Relaxed structures: Mg3CdO4

A uniaxial stress strained Mg3CdO4 along [100]. Positive strain is tensile. Indices refer to the conventional cell of the ordered crystal (Pmmm). On the cubic axes of the simpler crystal in which Mg and Cd aren't told apart, [100] is of the type <110>. The atoms and the rest of the lattice relaxed, so that the only stress is the imposed one.

Mg3CdO4 (Pmmm), relaxed in vdW-DF3-opt1 (Quantum ESPRESSO):
{"group": "Pmmm", "cell": {"a": 3.067, "b": 4.389, "c": 6.219}, "sites": [["Cd", "1c", 0, 0, 0.5], ["Mg", "1a", 0, 0, 0], ["Mg", "2t", 0.5, 0.5, 0.2399], ["O", "1e", 0, 0.5, 0], ["O", "1g", 0, 0.5, 0.5], ["O", "2s", 0.5, 0, 0.2225]]}

Mg3CdO4 (Pmmm), relaxed in r2SCAN+D3(BJ) (our DFT code):
{"group": "Pmmm", "cell": {"a": 3.046, "b": 4.361, "c": 6.18}, "sites": [["Cd", "1c", 0, 0, 0.5], ["Mg", "1a", 0, 0, 0], ["Mg", "2t", 0.5, 0.5, 0.2397], ["O", "1e", 0, 0.5, 0], ["O", "1g", 0, 0.5, 0.5], ["O", "2s", 0.5, 0, 0.2232]]}

Mg3CdO4 (Pmmm), relaxed in PBEsol+D3 (SIESTA):
{"group": "Pmmm", "cell": {"a": 3.062, "b": 4.377, "c": 6.196}, "sites": [["Cd", "1c", 0, 0, 0.5], ["Mg", "1a", 0, 0, 0], ["Mg", "2t", 0.5, 0.5, 0.241], ["O", "1e", 0, 0.5, 0], ["O", "1g", 0, 0.5, 0.5], ["O", "2s", 0.5, 0, 0.2243]]}

Mg3CdO4 (Pmmm), -0.75% uniaxial strain along [100], relaxed in r2SCAN (our DFT code):
{"group": "Pmmm", "cell": {"a": 3.037, "b": 4.391, "c": 6.212}, "sites": [["Cd", "1c", 0, 0, 0.5], ["Mg", "1a", 0, 0, 0], ["Mg", "2t", 0.5, 0.5, 0.2397], ["O", "1e", 0, 0.5, 0], ["O", "1g", 0, 0.5, 0.5], ["O", "2s", 0.5, 0, 0.2233]]}

Mg3CdO4 (Pmmm), -0.75% uniaxial strain along [100], relaxed in PBEsol (our DFT code):
{"group": "Pmmm", "cell": {"a": 3.042, "b": 4.391, "c": 6.212}, "sites": [["Cd", "1c", 0, 0, 0.5], ["Mg", "1a", 0, 0, 0], ["Mg", "2t", 0.5, 0.5, 0.2406], ["O", "1e", 0, 0.5, 0], ["O", "1g", 0, 0.5, 0.5], ["O", "2s", 0.5, 0, 0.2238]]}

Mg3CdO4 (Pmmm), -0.75% uniaxial strain along [100], relaxed in vdW-DF3-opt1 (Quantum ESPRESSO):
{"group": "Pmmm", "cell": {"a": 3.044, "b": 4.399, "c": 6.226}, "sites": [["Cd", "1c", 0, 0, 0.5], ["Mg", "1a", 0, 0, 0], ["Mg", "2t", 0.5, 0.5, 0.24], ["O", "1e", 0, 0.5, 0], ["O", "1g", 0, 0.5, 0.5], ["O", "2s", 0.5, 0, 0.2224]]}

Mg3CdO4 (Pmmm), -0.75% uniaxial strain along [100], relaxed in r2SCAN+D3(BJ) (our DFT code):
{"group": "Pmmm", "cell": {"a": 3.023, "b": 4.371, "c": 6.187}, "sites": [["Cd", "1c", 0, 0, 0.5], ["Mg", "1a", 0, 0, 0], ["Mg", "2t", 0.5, 0.5, 0.2398], ["O", "1e", 0, 0.5, 0], ["O", "1g", 0, 0.5, 0.5], ["O", "2s", 0.5, 0, 0.2231]]}

Mg3CdO4 (Pmmm), -0.75% uniaxial strain along [100], relaxed in HSE06 (our DFT code):
{"group": "Pmmm", "cell": {"a": 3.036, "b": 4.387, "c": 6.203}, "sites": [["Cd", "1c", 0, 0, 0.5], ["Mg", "1a", 0, 0, 0], ["Mg", "2t", 0.5, 0.5, 0.2396], ["O", "1e", 0, 0.5, 0], ["O", "1g", 0, 0.5, 0.5], ["O", "2s", 0.5, 0, 0.2238]]}

Mg3CdO4 (Pmmm), -0.75% uniaxial strain along [100], relaxed in PBEsol+D3 (SIESTA):
{"group": "Pmmm", "cell": {"a": 3.039, "b": 4.385, "c": 6.204}, "sites": [["Cd", "1c", 0, 0, 0.5], ["Mg", "1a", 0, 0, 0], ["Mg", "2t", 0.5, 0.5, 0.241], ["O", "1e", 0, 0.5, 0], ["O", "1g", 0, 0.5, 0.5], ["O", "2s", 0.5, 0, 0.2241]]}

Mg3CdO4 (Pmmm), +0.75% uniaxial strain along [100], relaxed in r2SCAN (our DFT code):
{"group": "Pmmm", "cell": {"a": 3.083, "b": 4.37, "c": 6.202}, "sites": [["Cd", "1c", 0, 0, 0.5], ["Mg", "1a", 0, 0, 0], ["Mg", "2t", 0.5, 0.5, 0.2396], ["O", "1e", 0, 0.5, 0], ["O", "1g", 0, 0.5, 0.5], ["O", "2s", 0.5, 0, 0.2235]]}

Mg3CdO4 (Pmmm), +0.75% uniaxial strain along [100], relaxed in PBEsol (our DFT code):
{"group": "Pmmm", "cell": {"a": 3.088, "b": 4.369, "c": 6.2}, "sites": [["Cd", "1c", 0, 0, 0.5], ["Mg", "1a", 0, 0, 0], ["Mg", "2t", 0.5, 0.5, 0.2404], ["O", "1e", 0, 0.5, 0], ["O", "1g", 0, 0.5, 0.5], ["O", "2s", 0.5, 0, 0.224]]}

Mg3CdO4 (Pmmm), +0.75% uniaxial strain along [100], relaxed in vdW-DF3-opt1 (Quantum ESPRESSO):
{"group": "Pmmm", "cell": {"a": 3.09, "b": 4.378, "c": 6.213}, "sites": [["Cd", "1c", 0, 0, 0.5], ["Mg", "1a", 0, 0, 0], ["Mg", "2t", 0.5, 0.5, 0.2398], ["O", "1e", 0, 0.5, 0], ["O", "1g", 0, 0.5, 0.5], ["O", "2s", 0.5, 0, 0.2227]]}

Mg3CdO4 (Pmmm), +0.75% uniaxial strain along [100], relaxed in r2SCAN+D3(BJ) (our DFT code):
{"group": "Pmmm", "cell": {"a": 3.069, "b": 4.351, "c": 6.174}, "sites": [["Cd", "1c", 0, 0, 0.5], ["Mg", "1a", 0, 0, 0], ["Mg", "2t", 0.5, 0.5, 0.2397], ["O", "1e", 0, 0.5, 0], ["O", "1g", 0, 0.5, 0.5], ["O", "2s", 0.5, 0, 0.2234]]}

Mg3CdO4 (Pmmm), +0.75% uniaxial strain along [100], relaxed in HSE06 (our DFT code):
{"group": "Pmmm", "cell": {"a": 3.082, "b": 4.364, "c": 6.195}, "sites": [["Cd", "1c", 0, 0, 0.5], ["Mg", "1a", 0, 0, 0], ["Mg", "2t", 0.5, 0.5, 0.2394], ["O", "1e", 0, 0.5, 0], ["O", "1g", 0, 0.5, 0.5], ["O", "2s", 0.5, 0, 0.224]]}

Mg3CdO4 (Pmmm), +0.75% uniaxial strain along [100], relaxed in PBEsol+D3 (SIESTA):
{"group": "Pmmm", "cell": {"a": 3.085, "b": 4.369, "c": 6.189}, "sites": [["Cd", "1c", 0, 0, 0.5], ["Mg", "1a", 0, 0, 0], ["Mg", "2t", 0.5, 0.5, 0.241], ["O", "1e", 0, 0.5, 0], ["O", "1g", 0, 0.5, 0.5], ["O", "2s", 0.5, 0, 0.2244]]}

Mg3CdO4 (Pmmm), +1.5% uniaxial strain along [100], relaxed in r2SCAN (our DFT code):
{"group": "Pmmm", "cell": {"a": 3.106, "b": 4.359, "c": 6.198}, "sites": [["Cd", "1c", 0, 0, 0.5], ["Mg", "1a", 0, 0, 0], ["Mg", "2t", 0.5, 0.5, 0.2395], ["O", "1e", 0, 0.5, 0], ["O", "1g", 0, 0.5, 0.5], ["O", "2s", 0.5, 0, 0.2237]]}

Mg3CdO4 (Pmmm), +1.5% uniaxial strain along [100], relaxed in PBEsol (our DFT code):
{"group": "Pmmm", "cell": {"a": 3.111, "b": 4.358, "c": 6.195}, "sites": [["Cd", "1c", 0, 0, 0.5], ["Mg", "1a", 0, 0, 0], ["Mg", "2t", 0.5, 0.5, 0.2404], ["O", "1e", 0, 0.5, 0], ["O", "1g", 0, 0.5, 0.5], ["O", "2s", 0.5, 0, 0.2242]]}

Mg3CdO4 (Pmmm), +1.5% uniaxial strain along [100], relaxed in vdW-DF3-opt1 (Quantum ESPRESSO):
{"group": "Pmmm", "cell": {"a": 3.113, "b": 4.368, "c": 6.208}, "sites": [["Cd", "1c", 0, 0, 0.5], ["Mg", "1a", 0, 0, 0], ["Mg", "2t", 0.5, 0.5, 0.2398], ["O", "1e", 0, 0.5, 0], ["O", "1g", 0, 0.5, 0.5], ["O", "2s", 0.5, 0, 0.2228]]}

Mg3CdO4 (Pmmm), +1.5% uniaxial strain along [100], relaxed in r2SCAN+D3(BJ) (our DFT code):
{"group": "Pmmm", "cell": {"a": 3.091, "b": 4.341, "c": 6.169}, "sites": [["Cd", "1c", 0, 0, 0.5], ["Mg", "1a", 0, 0, 0], ["Mg", "2t", 0.5, 0.5, 0.2396], ["O", "1e", 0, 0.5, 0], ["O", "1g", 0, 0.5, 0.5], ["O", "2s", 0.5, 0, 0.2235]]}

Mg3CdO4 (Pmmm), +1.5% uniaxial strain along [100], relaxed in HSE06 (our DFT code):
{"group": "Pmmm", "cell": {"a": 3.105, "b": 4.353, "c": 6.191}, "sites": [["Cd", "1c", 0, 0, 0.5], ["Mg", "1a", 0, 0, 0], ["Mg", "2t", 0.5, 0.5, 0.2393], ["O", "1e", 0, 0.5, 0], ["O", "1g", 0, 0.5, 0.5], ["O", "2s", 0.5, 0, 0.2242]]}

Mg3CdO4 (Pmmm), +1.5% uniaxial strain along [100], relaxed in PBEsol+D3 (SIESTA):
{"group": "Pmmm", "cell": {"a": 3.108, "b": 4.361, "c": 6.182}, "sites": [["Cd", "1c", 0, 0, 0.5], ["Mg", "1a", 0, 0, 0], ["Mg", "2t", 0.5, 0.5, 0.2411], ["O", "1e", 0, 0.5, 0], ["O", "1g", 0, 0.5, 0.5], ["O", "2s", 0.5, 0, 0.2246]]}

Mg3CdO4 (Pmmm), +1.5% uniaxial strain along [100], other dimensions held, relaxed in r2SCAN (our DFT code):
{"group": "Pmmm", "cell": {"a": 3.106, "b": 4.381, "c": 6.207}, "sites": [["Cd", "1c", 0, 0, 0.5], ["Mg", "1a", 0, 0, 0], ["Mg", "2t", 0.5, 0.5, 0.2396], ["O", "1e", 0, 0.5, 0], ["O", "1g", 0, 0.5, 0.5], ["O", "2s", 0.5, 0, 0.2238]]}

Mg3CdO4 (Pmmm), +1.5% uniaxial strain along [100], other dimensions held, relaxed in PBEsol (our DFT code):
{"group": "Pmmm", "cell": {"a": 3.111, "b": 4.38, "c": 6.205}, "sites": [["Cd", "1c", 0, 0, 0.5], ["Mg", "1a", 0, 0, 0], ["Mg", "2t", 0.5, 0.5, 0.2405], ["O", "1e", 0, 0.5, 0], ["O", "1g", 0, 0.5, 0.5], ["O", "2s", 0.5, 0, 0.2243]]}

Mg3CdO4 (Pmmm), +1.5% uniaxial strain along [100], other dimensions held, relaxed in vdW-DF3-opt1 (Quantum ESPRESSO):
{"group": "Pmmm", "cell": {"a": 3.113, "b": 4.389, "c": 6.219}, "sites": [["Cd", "1c", 0, 0, 0.5], ["Mg", "1a", 0, 0, 0], ["Mg", "2t", 0.5, 0.5, 0.2399], ["O", "1e", 0, 0.5, 0], ["O", "1g", 0, 0.5, 0.5], ["O", "2s", 0.5, 0, 0.2229]]}

Mg3CdO4 (Pmmm), +1.5% uniaxial strain along [100], other dimensions held, relaxed in r2SCAN+D3(BJ) (our DFT code):
{"group": "Pmmm", "cell": {"a": 3.091, "b": 4.361, "c": 6.18}, "sites": [["Cd", "1c", 0, 0, 0.5], ["Mg", "1a", 0, 0, 0], ["Mg", "2t", 0.5, 0.5, 0.2397], ["O", "1e", 0, 0.5, 0], ["O", "1g", 0, 0.5, 0.5], ["O", "2s", 0.5, 0, 0.2236]]}

Mg3CdO4 (Pmmm), +1.5% uniaxial strain along [100], other dimensions held, relaxed in HSE06 (our DFT code):
{"group": "Pmmm", "cell": {"a": 3.105, "b": 4.376, "c": 6.199}, "sites": [["Cd", "1c", 0, 0, 0.5], ["Mg", "1a", 0, 0, 0], ["Mg", "2t", 0.5, 0.5, 0.2394], ["O", "1e", 0, 0.5, 0], ["O", "1g", 0, 0.5, 0.5], ["O", "2s", 0.5, 0, 0.2243]]}

Mg3CdO4 (Pmmm), +1.5% uniaxial strain along [100], other dimensions held, relaxed in PBEsol+D3 (SIESTA):
{"group": "Pmmm", "cell": {"a": 3.108, "b": 4.377, "c": 6.196}, "sites": [["Cd", "1c", 0, 0, 0.5], ["Mg", "1a", 0, 0, 0], ["Mg", "2t", 0.5, 0.5, 0.2411], ["O", "1e", 0, 0.5, 0], ["O", "1g", 0, 0.5, 0.5], ["O", "2s", 0.5, 0, 0.2247]]}
